Relaxed structures: HgF

The crystal structure of HgF was changed from I4/mmm to rocksalt, zinc blende or wurtzite. The composition was held, and the atoms and the lattice relaxed within each structure's symmetry.

HgF (Fm-3m), unstable to distortion according to a learned potential, relaxed in r2SCAN+D3(BJ) (VASP):
{"group": "Fm-3m", "cell": {"a": 5.181}, "sites": [["F", "4b", 0, 0, 0.5], ["Hg", "4a", 0, 0, 0]]}

HgF (Fm-3m), unstable to distortion according to a learned potential, relaxed in rev-vdW-DF2 (Quantum ESPRESSO):
{"group": "Fm-3m", "cell": {"a": 5.23}, "sites": [["F", "4b", 0, 0, 0.5], ["Hg", "4a", 0, 0, 0]]}

HgF (F-43m), unstable to distortion according to a learned potential, relaxed in rev-vdW-DF2 (Quantum ESPRESSO):
{"group": "F-43m", "cell": {"a": 5.608}, "sites": [["F", "4d", 0.25, 0.25, 0.75], ["Hg", "4a", 0, 0, 0]]}
